Relaxed structures from a DFT study of interstitial Cu in HfZrO4 (Cmmm)

They can include metastable forms and reference structures, such as a clean host or a free molecule. Learned potentials proposed many of the starting structures, and made any amorphous part.

A periodic cell (CuHf24O96Zr24, charge +3, atomic moments summing to 1.8 μB), relaxed in r2SCAN:
145
Lattice="-13.71 0 0 -6.855 -6.8707 9.7154 -6.855 6.8707 9.7154" pbc="T T T"
Hf -13.66 -0.003 0.015
O -8.939 0.007 0.014
O -2.049 0.022 0.084
Zr -10.304 -0.01 1.643
Zr -3.458 -0.045 1.649
O -15.811 0.004 3.208
Hf -13.711 0.04 3.234
O -11.634 -0.002 3.247
O -8.938 0.013 3.236
O -4.779 -0.023 3.242
Hf -6.861 0.003 3.267
O -10.27 -2.126 4.838
O -13.723 -1.31 4.838
Zr -13.709 -3.408 4.861
Zr -6.85 -3.427 4.876
O -17.135 -2.119 4.862
O -6.856 -1.317 4.862
Zr -17.143 -0.008 4.875
Zr -10.284 -0.027 4.861
O -6.842 1.332 4.86
O -13.662 1.355 4.889
O -10.338 2.103 4.857
O -3.455 2.1 4.858
O -15.089 3.413 6.393
Hf -10.215 3.356 6.437
O -15.057 -3.45 6.468
Hf -17.143 -3.444 6.485
O -12.367 -3.416 6.482
Hf -10.293 -3.398 6.455
O -8.21 -3.433 6.466
O -5.515 -3.441 6.489
O -15.783 -0.002 6.466
Hf -13.7 -0.037 6.455
O -11.626 -0.018 6.483
O -8.936 0.014 6.468
Hf -6.849 0.008 6.484
O -4.766 0.006 6.489
Hf -17.187 3.438 6.461
O -8.198 3.429 6.462
O -5.521 3.449 6.492
O -12.357 3.659 6.684
O -6.931 -5.559 8.096
O -13.715 -5.547 8.096
O -17.132 -4.769 8.096
O -10.271 -4.732 8.096
Zr -13.724 -3.421 8.096
Zr -6.875 -3.427 8.095
O -17.124 -2.118 8.096
O -10.274 -2.11 8.096
O -13.718 -1.325 8.096
O -6.868 -1.317 8.096
Zr -17.118 -0.008 8.097
Zr -10.268 -0.015 8.096
O -13.722 1.297 8.096
O -6.86 1.334 8.096
O -17.061 2.124 8.096
O -10.278 2.112 8.096
Zr -14.028 3.272 8.096
Zr -6.867 3.437 8.097
O -17.092 4.75 8.096
O -10.144 4.775 8.096
Cu -11.996 5.153 8.096
O -13.848 5.531 8.096
O -6.901 5.556 8.096
O -12.356 3.661 9.506
O -11.636 6.646 9.508
O -19.226 -3.441 9.704
Hf -17.143 -3.443 9.708
O -15.057 -3.449 9.723
O -12.367 -3.417 9.709
Hf -10.292 -3.398 9.737
O -8.21 -3.433 9.726
O -18.477 0.006 9.703
O -15.782 -0.002 9.726
Hf -13.7 -0.038 9.737
O -11.625 -0.019 9.71
O -8.936 0.015 9.724
Hf -6.85 0.008 9.707
O -19.23 3.449 9.701
Hf -17.187 3.439 9.73
O -8.198 3.428 9.73
O -18.472 6.857 9.7
Hf -13.777 -6.791 9.755
O -15.088 3.413 9.799
Hf -10.215 3.355 9.755
O -20.537 -5.536 11.333
O -13.655 -5.538 11.335
O -17.15 -4.767 11.332
O -10.331 -4.79 11.303
Zr -20.56 -3.427 11.317
Zr -13.709 -3.409 11.331
O -17.136 -2.118 11.33
O -20.568 -1.316 11.331
Zr -17.142 -0.008 11.316
Zr -10.283 -0.027 11.331
O -20.551 1.332 11.332
O -13.66 1.355 11.303
O -17.165 2.101 11.334
O -10.338 2.102 11.334
O -10.29 4.733 11.325
O -13.701 5.573 11.324
O -10.27 -2.125 11.354
O -13.723 -1.31 11.354
Zr -20.543 3.446 11.359
Zr -13.678 3.48 11.364
O -17.155 4.747 11.351
O -20.548 5.559 11.35
O -19.214 -3.413 12.949
Hf -17.132 -3.438 12.925
O -12.358 -3.433 12.945
Hf -20.571 0.004 12.925
O -18.489 -0.023 12.949
O -11.634 -0.002 12.945
Hf -17.136 3.396 12.949
O -15.036 3.43 12.923
Hf -10.281 -3.475 12.958
O -21.891 -3.44 12.984
O -15.054 -3.448 12.956
O -22.648 0.015 12.956
O -15.811 0.005 12.984
Hf -13.711 0.039 12.958
O -21.909 3.421 12.952
O -19.213 3.438 12.963
Hf -10.276 3.432 12.983
O -12.358 3.459 12.958
Zr -20.534 -3.391 14.543
Zr -13.689 -3.425 14.549
Zr -17.169 -0.044 14.544
Zr -10.304 -0.01 14.549
O -17.147 -2.138 14.583
O -10.299 -2.124 14.557
O -20.556 -1.298 14.583
O -13.692 -1.311 14.557
O -20.509 1.333 14.573
O -13.682 1.335 14.574
O -17.187 2.081 14.604
O -10.296 2.104 14.576
O -15.759 0.023 16.108
O -22.649 0.007 16.178
Hf -13.66 -0.003 16.177
O -11.617 -0.013 16.207
Hf -20.632 0.08 16.152
O -18.491 -0.226 16.401
Zr -23.98 -0.002 17.811
Zr -16.819 0.164 17.811

A periodic cell (CuHf24O96Zr24, charge +2, atomic moments summing to 0.9 μB), relaxed in r2SCAN:
145
Lattice="-13.71 0 0 -6.855 -6.8707 9.7154 -6.855 6.8707 9.7154" pbc="T T T"
Hf -13.664 -0.003 0.009
O -8.929 0.008 0.014
O -2.049 0.025 0.064
Zr -10.297 -0.003 1.635
Zr -3.467 -0.025 1.627
O -15.806 0.002 3.211
Hf -13.717 0.029 3.229
O -11.633 0.002 3.241
O -8.937 0.004 3.236
O -4.779 -0.014 3.24
Hf -6.859 -0.01 3.261
O -10.278 -2.115 4.838
O -13.716 -1.318 4.838
O -10.315 2.105 4.848
Zr -13.705 -3.417 4.855
Zr -6.858 -3.435 4.861
O -17.138 -2.115 4.864
O -6.853 -1.321 4.863
Zr -17.135 -0.003 4.861
Zr -10.286 -0.017 4.855
O -13.679 1.336 4.878
O -6.848 1.325 4.858
O -3.452 2.103 4.86
O -15.088 3.409 6.413
Hf -10.247 3.364 6.435
Hf -17.142 -3.44 6.485
O -15.054 -3.444 6.469
O -12.363 -3.429 6.481
Hf -10.286 -3.391 6.453
O -8.205 -3.425 6.468
O -5.514 -3.442 6.484
O -15.787 -0.01 6.466
Hf -13.707 -0.044 6.453
O -11.629 -0.007 6.48
O -8.938 0.009 6.468
Hf -6.849 0.004 6.484
O -4.768 0.006 6.482
Hf -17.183 3.437 6.467
O -8.207 3.427 6.463
O -5.524 3.439 6.493
O -12.374 3.549 6.611
O -6.906 -5.554 8.095
O -13.716 -5.547 8.097
O -17.127 -4.766 8.096
O -10.251 -4.712 8.096
Zr -13.722 -3.426 8.096
Zr -6.866 -3.43 8.096
O -17.13 -2.116 8.096
O -10.284 -2.101 8.096
O -13.707 -1.335 8.096
O -6.862 -1.32 8.096
Zr -17.126 -0.006 8.095
Zr -10.269 -0.009 8.096
O -13.741 1.276 8.095
O -6.865 1.329 8.095
O -17.085 2.118 8.096
O -10.275 2.112 8.095
Zr -13.973 3.265 8.099
Zr -6.883 3.433 8.097
O -17.107 4.754 8.095
O -10.174 4.776 8.097
Cu -11.995 5.153 8.097
O -13.817 5.53 8.095
O -6.884 5.551 8.096
O -12.378 3.519 9.599
O -11.618 6.756 9.58
O -19.224 -3.442 9.709
Hf -17.142 -3.44 9.708
O -15.054 -3.445 9.724
O -12.363 -3.428 9.712
Hf -10.285 -3.392 9.738
O -8.204 -3.425 9.725
O -18.478 0.007 9.708
O -15.786 -0.011 9.724
Hf -13.706 -0.045 9.739
O -11.628 -0.007 9.711
O -8.937 0.008 9.723
Hf -6.849 0.004 9.707
O -19.235 3.441 9.7
Hf -17.184 3.439 9.725
O -8.209 3.426 9.729
Hf -13.745 -6.799 9.756
O -15.09 3.414 9.781
Hf -10.251 3.358 9.758
O -20.539 -5.54 11.331
O -13.677 -5.54 11.344
O -17.142 -4.76 11.334
O -10.312 -4.772 11.313
Zr -20.566 -3.433 11.33
Zr -13.705 -3.418 11.337
O -17.138 -2.115 11.329
O -20.564 -1.321 11.328
Zr -17.133 -0.001 11.33
Zr -10.286 -0.019 11.337
O -20.56 1.325 11.333
O -13.683 1.332 11.315
O -17.162 2.105 11.331
O -10.308 2.102 11.347
Zr -13.667 3.455 11.344
O -10.301 4.74 11.321
O -17.156 4.754 11.34
O -20.548 5.554 11.34
O -13.692 5.563 11.322
O -10.275 -2.118 11.354
O -13.714 -1.32 11.353
Zr -20.552 3.439 11.351
Hf -17.132 -3.425 12.93
Hf -20.569 -0.008 12.929
O -18.49 -0.012 12.949
Hf -17.129 3.408 12.944
O -15.043 3.432 12.931
Hf -10.275 -3.465 12.963
O -21.896 -3.438 12.98
O -19.212 -3.421 12.952
O -15.054 -3.439 12.956
O -12.359 -3.437 12.95
O -22.646 0.001 12.956
O -15.803 0.004 12.975
Hf -13.718 0.027 12.963
O -11.631 0.001 12.95
O -21.91 3.434 12.952
O -19.215 3.434 12.957
O -12.357 3.447 12.958
Hf -10.277 3.443 12.979
Zr -20.524 -3.411 14.565
Zr -13.694 -3.433 14.557
O -17.154 -2.128 14.586
O -10.299 -2.12 14.566
O -20.546 -1.306 14.586
O -13.69 -1.319 14.567
Zr -17.179 -0.02 14.563
Zr -10.295 -0.005 14.557
O -20.539 1.333 14.561
O -13.684 1.33 14.576
O -17.164 2.103 14.591
O -10.287 2.109 14.574
O -15.756 0.022 16.126
Hf -20.595 0.076 16.15
O -22.637 0.009 16.179
Hf -13.662 -0.004 16.182
O -11.611 -0.007 16.207
O -18.468 -0.084 16.307
Zr -23.964 0.001 17.81
Zr -16.873 0.17 17.808
O -25.323 -0.005 19.415

A periodic cell (CuHf12O48Zr12, charge +1), relaxed in r2SCAN:
73
Lattice="6.855 -6.8707 0 -6.855 -6.8707 0 0 0 -9.7154" pbc="T T T"
Hf -3.451 -10.264 -9.683
Hf -6.821 -6.893 -9.682
O -2.066 -6.859 -9.696
O 4.799 -6.852 -9.657
Hf 0.017 -6.844 -9.698
Hf -3.432 -3.442 -9.698
O -1.35 -3.418 -9.696
O -1.366 -10.312 -9.648
O 0.027 -12.41 -8.09
Zr 0.038 -10.298 -8.074
O -3.43 -8.967 -8.08
O 3.411 -8.971 -8.098
O 0.023 -8.186 -8.099
Zr -3.419 -6.853 -8.086
Zr 3.382 -6.863 -8.09
O 0.015 -5.544 -8.087
O -3.435 -4.742 -8.079
O 3.402 -4.748 -8.092
Zr -0.002 -3.429 -8.079
O 0.009 -1.316 -8.078
Hf -0.016 -13.709 -6.474
Hf -3.404 -10.312 -6.474
O -1.337 -10.301 -6.464
O 1.357 -10.272 -6.45
Hf 3.442 -10.264 -6.471
O -4.78 -6.86 -6.482
O -2.085 -6.879 -6.467
Hf -0.01 -6.886 -6.473
O 2.075 -6.877 -6.465
O 4.768 -6.854 -6.478
O -1.339 -3.4 -6.466
O 1.361 -3.412 -6.481
Zr -3.469 -6.881 -4.869
Zr 3.44 -6.868 -4.872
O 0.004 -5.512 -4.895
O -3.418 -4.767 -4.89
Zr 0.043 -3.397 -4.873
O 0.017 -12.399 -4.85
Zr 0.005 -10.279 -4.847
O -3.427 -8.977 -4.848
O 3.431 -8.986 -4.814
O 0.001 -8.163 -4.816
O 3.415 -4.752 -4.849
O 0.015 -1.299 -4.847
O -1.353 -10.305 -3.25
O -2.103 -6.8 -3.255
O 4.794 -6.84 -3.266
Hf -0.072 -6.735 -3.268
Hf -3.355 -3.538 -3.26
O -1.318 -3.476 -3.255
O 1.359 -10.35 -3.208
Hf -3.438 -10.288 -3.243
Hf -6.829 -6.858 -3.243
O -4.771 -6.849 -3.213
O 2.087 -6.787 -3.229
O 1.351 -3.421 -3.216
Cu 1.71 -8.547 -2.343
O -0.064 -12.436 -1.595
Zr -0.133 -10.384 -1.571
O -3.402 -8.969 -1.616
O 3.534 -8.98 -1.619
O -0.112 -8.194 -1.62
Zr -3.4 -6.874 -1.599
Zr 3.591 -6.769 -1.589
O -0.005 -5.529 -1.597
O -3.41 -4.76 -1.594
O 3.484 -4.722 -1.601
Zr -0.015 -3.409 -1.603
O -0.022 -1.313 -1.617
O 1.326 -10.317 -0.011
O -4.762 -6.868 -0.005
O 2.11 -6.863 -0.044
O 1.34 -3.415 -0.002

A periodic cell (CuHf12O48Zr12, charge +1), relaxed in r2SCAN:
73
Lattice="6.855 -6.8707 0 -6.855 -6.8707 0 0 0 -9.7154" pbc="T T T"
O -1.367 -10.319 -9.696
O 1.324 -10.332 -9.709
O -4.775 -6.866 -9.69
Hf 0 -6.855 -9.706
O 4.774 -6.86 -9.697
O 2.082 -6.848 -9.708
Hf -3.445 -3.453 -9.702
O 1.326 -3.437 -9.689
Hf 3.412 -3.433 -9.694
Hf -0.005 -0.004 -9.694
O -0.005 -12.417 -8.091
Zr 0.006 -10.296 -8.085
O -3.422 -8.978 -8.089
O 3.419 -8.995 -8.086
O -0.009 -8.186 -8.085
Zr -3.388 -6.871 -8.09
Zr 3.404 -6.885 -8.086
O -0.023 -5.546 -8.085
O -3.427 -4.763 -8.084
O 3.412 -4.761 -8.092
Zr -0.055 -3.437 -8.088
O -0.028 -1.331 -8.088
O -1.367 -10.318 -6.476
O 1.33 -10.335 -6.463
Hf 3.41 -10.321 -6.459
O -4.782 -6.871 -6.498
Hf -0.004 -6.861 -6.466
O 4.772 -6.859 -6.476
Hf 6.843 -6.862 -6.487
O 2.078 -6.848 -6.465
O 1.333 -3.438 -6.497
Hf 3.417 -3.445 -6.488
O -2.091 -6.848 -6.439
O -1.357 -3.46 -6.439
Zr -0.049 -10.348 -4.87
O -3.47 -8.983 -4.868
O 3.394 -8.951 -4.891
O 0.014 -8.228 -4.891
Zr -3.509 -6.896 -4.881
Zr 3.453 -6.831 -4.869
Zr 0.059 -3.412 -4.88
O 0.02 -1.324 -4.868
O -0.004 -12.435 -4.841
O 0.033 -5.57 -4.805
O -3.474 -4.737 -4.802
O 3.409 -4.743 -4.841
Cu -1.731 -5.154 -3.362
Hf -3.439 -10.274 -3.229
O -1.373 -10.298 -3.232
O 1.282 -10.23 -3.229
Hf 3.289 -10.12 -3.216
Hf 0.116 -7.053 -3.222
O -2.068 -7.016 -3.235
O -4.783 -6.88 -3.23
O 2.125 -6.95 -3.229
O 4.779 -6.881 -3.231
O 1.336 -3.427 -3.23
O -1.375 -3.293 -3.235
Hf -0.011 -0.035 -3.229
O 0.041 -5.579 -1.651
O -3.475 -4.727 -1.66
O -0.005 -12.437 -1.62
Zr -0.053 -10.35 -1.591
O -3.462 -8.975 -1.597
O 3.396 -8.947 -1.56
O 0.011 -8.231 -1.563
Zr -3.487 -6.878 -1.589
Zr 3.459 -6.826 -1.59
O 3.412 -4.741 -1.62
Zr 0.042 -3.433 -1.59
O 0.014 -1.331 -1.597
O -2.087 -6.84 -0.021
O -1.361 -3.468 -0.021

A periodic cell (CuHf12O48Zr12, charge +2, atomic moments summing to 0.9 μB), relaxed in r2SCAN:
73
Lattice="6.855 -6.8707 0 -6.855 -6.8707 0 0 0 -9.7154" pbc="T T T"
Hf 0.002 -13.699 -9.714
Hf -3.431 -10.271 -9.71
Hf -0.001 -6.894 -9.711
O 4.778 -6.861 -9.69
Hf -3.434 -3.465 -9.714
O -1.353 -3.43 -9.689
O -0.021 -12.407 -8.088
Zr -0.051 -10.298 -8.11
O -3.394 -8.974 -8.088
O 3.433 -8.968 -8.132
O -0.036 -8.189 -8.087
Zr -3.382 -6.864 -8.108
Zr 3.385 -6.854 -8.105
O -0.011 -5.558 -8.084
O -3.411 -4.756 -8.088
O 3.435 -4.734 -8.084
Zr 0.039 -3.433 -8.103
O -0.009 -1.322 -8.131
O 1.38 -10.275 -6.553
O -4.811 -6.889 -6.552
Hf -3.406 -10.308 -6.486
Hf 3.471 -10.241 -6.522
Hf -0.025 -6.853 -6.487
O 2.053 -6.908 -6.472
O 4.753 -6.877 -6.487
O -1.331 -3.417 -6.486
O 1.372 -3.382 -6.471
Hf -0.048 -0.05 -6.52
O -1.312 -10.274 -6.412
O -2.117 -6.889 -6.412
O 0.075 -12.453 -4.888
Zr 0.207 -10.436 -4.918
O 3.414 -8.975 -4.854
Zr 3.428 -6.887 -4.88
Zr -3.637 -6.724 -4.918
O 0.03 -5.522 -4.893
O 3.394 -4.77 -4.892
O -3.507 -4.709 -4.888
Zr -0.003 -3.401 -4.88
O 0.008 -1.317 -4.854
O -3.454 -8.969 -4.747
O 0.024 -8.196 -4.745
Cu -1.716 -8.582 -3.994
O -1.361 -10.346 -3.355
O -2.071 -6.819 -3.358
O 4.772 -6.855 -3.256
O -1.35 -3.438 -3.257
O 1.364 -10.318 -3.214
Hf 6.83 -6.87 -3.231
O -4.794 -6.845 -3.215
O 2.126 -6.782 -3.215
Hf 0.129 -6.665 -3.193
Hf 3.295 -3.63 -3.193
O 1.298 -3.51 -3.216
Hf -3.406 -3.422 -3.229
O -3.401 -9.011 -1.691
O -0.031 -8.154 -1.691
O -0.037 -12.39 -1.638
Zr 0.019 -10.281 -1.615
O 3.44 -8.995 -1.619
Zr -3.45 -6.884 -1.613
Zr 3.486 -6.912 -1.588
O -0.018 -5.503 -1.559
O -3.394 -4.774 -1.637
O 3.441 -4.789 -1.558
Zr -0.064 -3.379 -1.59
O -0.017 -1.296 -1.62
O -1.349 -10.272 -0.026
O 1.328 -10.295 -0.018
O -4.759 -6.87 -0.018
O -2.082 -6.892 -0.025
O 2.073 -6.888 -0.018
O 1.348 -3.405 -0.018

A periodic cell (CuHf12O48Zr12, charge +1), relaxed in r2SCAN:
73
Lattice="6.855 -6.8707 0 -6.855 -6.8707 0 0 0 -9.7154" pbc="T T T"
O -1.361 -10.311 -9.699
Hf -6.843 -6.875 -9.705
O 4.783 -6.863 -9.7
O -2.115 -6.826 -9.699
Hf -0.084 -6.749 -9.679
Hf -3.348 -3.555 -9.678
O -1.319 -3.478 -9.699
Hf 3.411 -3.429 -9.704
O 0 -12.412 -8.097
Zr -0.015 -10.298 -8.087
O -3.435 -8.991 -8.092
O 3.435 -9.001 -8.122
O -0.011 -8.173 -8.122
Zr -3.462 -6.896 -8.07
Zr 3.439 -6.875 -8.088
O -0.017 -5.522 -8.055
O -3.413 -4.781 -8.055
O 3.422 -4.762 -8.096
Zr 0.031 -3.407 -8.073
O 0.002 -1.313 -8.092
Hf -0.011 -13.721 -6.469
O -1.339 -10.306 -6.473
O 1.349 -10.288 -6.489
Hf 3.431 -10.282 -6.47
O -4.786 -6.871 -6.465
O -2.085 -6.889 -6.476
Hf -0.008 -6.893 -6.47
O 2.075 -6.886 -6.489
O 4.761 -6.869 -6.472
Hf 3.434 -3.452 -6.468
O -1.345 -3.413 -6.477
O 1.352 -3.432 -6.466
O 0.018 -12.416 -4.853
Zr 0.034 -10.304 -4.862
O -3.434 -8.976 -4.867
Zr -3.416 -6.864 -4.862
Zr 3.39 -6.87 -4.86
O 0.001 -5.552 -4.858
O -3.433 -4.751 -4.858
O 3.404 -4.759 -4.854
Zr -0.015 -3.44 -4.861
O 0.002 -1.327 -4.867
O 3.408 -8.981 -4.846
O 0.016 -8.194 -4.845
Hf -3.454 -10.277 -3.263
O -1.37 -10.318 -3.282
O 4.793 -6.858 -3.281
Hf 0.022 -0.028 -3.261
O 1.327 -10.315 -3.206
O -4.769 -6.875 -3.237
O -2.079 -6.872 -3.24
Hf 0.002 -6.854 -3.243
O 2.095 -6.859 -3.206
Hf -3.435 -3.451 -3.244
O -1.353 -3.431 -3.239
O 1.337 -3.429 -3.236
Zr -0.131 -10.394 -1.653
Zr 3.553 -6.781 -1.654
O -0.046 -12.446 -1.63
O -3.423 -8.981 -1.617
O 3.498 -8.977 -1.609
O -0.075 -8.197 -1.609
Zr -3.431 -6.886 -1.628
O -0.016 -5.532 -1.63
O -3.415 -4.77 -1.63
O 3.469 -4.728 -1.63
Zr -0.001 -3.418 -1.625
O -0.009 -1.324 -1.616
Cu 1.71 -8.589 -0.813
O 1.355 -10.38 -0.01
O -4.778 -6.868 -0.003
O 2.069 -6.795 -0.011
O 1.347 -3.435 -0.003

A periodic cell (CuHf12O48Zr12, charge +3, net moment 2 μB), relaxed in HSE06:
73
Lattice="6.855 -6.8707 0 -6.855 -6.8707 0 0 0 -9.7154" pbc="T T T"
Hf -6.798 -6.894 -9.681
O -2.098 -6.833 -9.695
Hf -0.069 -6.761 -9.685
Hf -3.352 -3.52 -9.685
O -1.322 -3.449 -9.696
Hf 3.378 -3.387 -9.68
O -1.363 -10.315 -9.633
O 4.799 -6.838 -9.634
O 0.086 -12.347 -8.136
Zr 0.038 -10.232 -8.083
O -3.424 -8.993 -8.06
O 3.431 -9 -8.113
O 0.004 -8.152 -8.112
Zr -3.448 -6.9 -8.072
Zr 3.398 -6.92 -8.083
O 0.068 -5.507 -8.099
O -3.489 -4.775 -8.099
O 3.351 -4.804 -8.135
Zr 0.027 -3.381 -8.072
O 0.003 -1.288 -8.061
Hf -0.003 -13.636 -6.479
O -1.289 -10.305 -6.479
O 1.349 -10.242 -6.479
O -4.773 -6.863 -6.479
O 2.087 -6.91 -6.479
O -2.095 -6.835 -6.479
Hf -0.01 -6.849 -6.479
O 4.724 -6.848 -6.478
Hf 3.438 -3.515 -6.478
Hf -3.41 -3.432 -6.479
O -1.325 -3.446 -6.479
O 1.353 -3.418 -6.479
Zr 0.037 -10.232 -4.876
O -3.423 -8.993 -4.897
Zr -3.447 -6.9 -4.886
Zr 3.397 -6.92 -4.874
O 0.069 -5.506 -4.858
O -3.488 -4.775 -4.859
Zr 0.028 -3.381 -4.885
O 0.004 -1.288 -4.897
O 0.084 -12.348 -4.822
O 3.431 -9 -4.845
O 0.004 -8.153 -4.845
O 3.349 -4.805 -4.822
O -1.364 -10.314 -3.324
Hf -6.798 -6.894 -3.277
O -2.098 -6.833 -3.262
Hf -0.068 -6.761 -3.273
O 4.798 -6.837 -3.324
Hf -3.352 -3.52 -3.273
O -1.322 -3.448 -3.262
Hf 3.378 -3.387 -3.277
O -4.745 -6.9 -3.225
O 1.325 -3.381 -3.225
O 1.347 -10.054 -3.021
O 2.087 -7.099 -3.019
O -0.081 -12.431 -1.621
Zr -0.312 -10.443 -1.621
O -3.362 -8.974 -1.621
O 3.553 -8.96 -1.621
Cu 1.717 -8.575 -1.621
O -0.12 -8.192 -1.621
Zr -3.41 -6.885 -1.621
Zr 3.746 -6.709 -1.621
O -0.004 -5.507 -1.621
O -3.416 -4.774 -1.621
O 3.516 -4.721 -1.621
Zr -0.01 -3.397 -1.621
O -0.058 -1.308 -1.621
O 1.348 -10.051 -0.223
O 2.087 -7.097 -0.221
O -4.745 -6.9 -0.017
O 1.325 -3.381 -0.017

A periodic cell (CuHf12O48Zr12, charge +2, net moment 1 μB), relaxed in HSE06:
73
Lattice="6.855 -6.8707 0 -6.855 -6.8707 0 0 0 -9.7154" pbc="T T T"
O -2.102 -6.846 -9.698
Hf -0.049 -6.783 -9.686
O 4.787 -6.847 -9.655
Hf -3.405 -3.521 -9.683
O -1.347 -3.455 -9.697
Hf 3.367 -3.386 -9.687
Hf 0.039 -0.039 -9.686
O -1.384 -10.317 -9.648
O 0.043 -12.387 -8.121
Zr 0.032 -10.274 -8.099
O -3.446 -8.983 -8.069
O 3.403 -8.995 -8.119
O 0.002 -8.177 -8.118
Zr -3.456 -6.891 -8.081
Zr 3.381 -6.9 -8.101
O 0.029 -5.526 -8.088
O -3.468 -4.774 -8.083
O 3.357 -4.785 -8.126
Zr 0.005 -3.408 -8.081
O 0 -1.315 -8.07
Hf -0.031 -13.673 -6.478
O -1.312 -10.312 -6.472
O 1.334 -10.27 -6.476
Hf 3.429 -10.284 -6.477
O -4.782 -6.865 -6.479
O -2.107 -6.864 -6.479
Hf -0.022 -6.884 -6.481
O 2.073 -6.898 -6.482
O 4.72 -6.857 -6.486
Hf 3.438 -3.496 -6.48
O -1.34 -3.434 -6.479
O 1.335 -3.433 -6.479
Zr 0.026 -10.269 -4.856
O -3.447 -8.983 -4.887
Zr -3.453 -6.89 -4.877
Zr 3.375 -6.895 -4.86
O 0.021 -5.524 -4.875
O -3.475 -4.772 -4.87
Zr 0.008 -3.407 -4.878
O -0.001 -1.315 -4.888
O 0.05 -12.383 -4.831
O 3.405 -8.992 -4.84
O 0.005 -8.174 -4.84
O 3.365 -4.782 -4.836
O -1.38 -10.321 -3.302
O 4.791 -6.851 -3.309
O -2.1 -6.843 -3.261
Hf -0.042 -6.777 -3.274
Hf -3.399 -3.515 -3.272
O -1.346 -3.452 -3.261
Hf 3.368 -3.388 -3.271
Hf 0.041 -0.041 -3.271
O -4.755 -6.888 -3.226
O 1.309 -3.413 -3.226
O 1.314 -10.182 -3.093
O 2.1 -6.944 -3.125
O -0.099 -12.454 -1.623
Zr -0.271 -10.458 -1.613
O -3.404 -8.968 -1.622
O 3.519 -8.962 -1.62
Cu 1.704 -8.583 -1.619
O -0.112 -8.206 -1.621
Zr -3.405 -6.881 -1.623
Zr 3.679 -6.71 -1.628
O -0.024 -5.522 -1.62
O -3.424 -4.775 -1.622
O 3.504 -4.714 -1.619
Zr -0.043 -3.416 -1.62
O -0.044 -1.33 -1.62
O 1.308 -10.224 -0.117
O 2.093 -6.987 -0.148
O -4.757 -6.884 -0.017
O 1.307 -3.41 -0.017

A periodic cell (CuHf12O48Zr12, charge +1), relaxed in HSE06:
73
Lattice="6.855 -6.8707 0 -6.855 -6.8707 0 0 0 -9.7154" pbc="T T T"
Hf -3.454 -10.277 -9.692
O -1.356 -10.319 -9.678
O -2.092 -6.871 -9.713
Hf 0.002 -6.856 -9.713
O 4.78 -6.857 -9.678
Hf -3.435 -3.448 -9.713
O -1.339 -3.43 -9.714
Hf 0.022 -0.028 -9.693
O 0.017 -12.41 -8.101
Zr 0.031 -10.305 -8.093
O -3.433 -8.969 -8.087
O 3.408 -8.974 -8.109
O 0.015 -8.201 -8.109
Zr -3.417 -6.863 -8.091
Zr 3.392 -6.869 -8.095
O 0.001 -5.547 -8.096
O -3.432 -4.756 -8.097
O 3.405 -4.766 -8.1
Zr -0.015 -3.44 -8.092
O 0.001 -1.334 -8.087
Hf -0.011 -13.722 -6.485
O -1.326 -10.306 -6.48
O 1.335 -10.288 -6.466
Hf 3.43 -10.281 -6.483
O -4.773 -6.87 -6.488
O -2.097 -6.889 -6.478
Hf -0.008 -6.895 -6.483
O 2.089 -6.886 -6.467
O 4.748 -6.87 -6.48
Hf 3.435 -3.451 -6.486
O -1.333 -3.414 -6.477
O 1.34 -3.432 -6.487
O 0 -12.406 -4.857
Zr -0.013 -10.299 -4.866
O -3.435 -8.983 -4.862
Zr -3.461 -6.895 -4.884
Zr 3.436 -6.874 -4.865
O -0.017 -5.517 -4.897
O -3.414 -4.786 -4.897
O 3.422 -4.768 -4.858
Zr 0.03 -3.408 -4.881
O 0.002 -1.321 -4.861
O 3.434 -8.993 -4.829
O -0.01 -8.18 -4.829
O -1.348 -10.313 -3.253
O 4.771 -6.86 -3.252
O -2.127 -6.827 -3.254
Hf -0.087 -6.748 -3.272
Hf -3.346 -3.556 -3.273
O -1.307 -3.477 -3.254
Hf 3.41 -3.429 -3.25
O 1.344 -10.383 -3.228
Hf -6.842 -6.875 -3.25
O -4.765 -6.869 -3.236
O 2.079 -6.794 -3.228
O 1.335 -3.435 -3.236
Cu 1.71 -8.59 -2.428
O -0.047 -12.437 -1.609
Zr -0.127 -10.393 -1.587
O -3.423 -8.975 -1.622
O 3.501 -8.968 -1.632
O -0.078 -8.206 -1.631
Zr -3.431 -6.886 -1.609
Zr 3.549 -6.782 -1.586
O -0.017 -5.524 -1.607
O -3.415 -4.778 -1.607
O 3.47 -4.737 -1.609
Zr 0 -3.417 -1.612
O -0.008 -1.33 -1.623
O 1.314 -10.313 -0.032
O -4.758 -6.876 -0.001
O 2.108 -6.86 -0.033
O 1.325 -3.429 -0.002
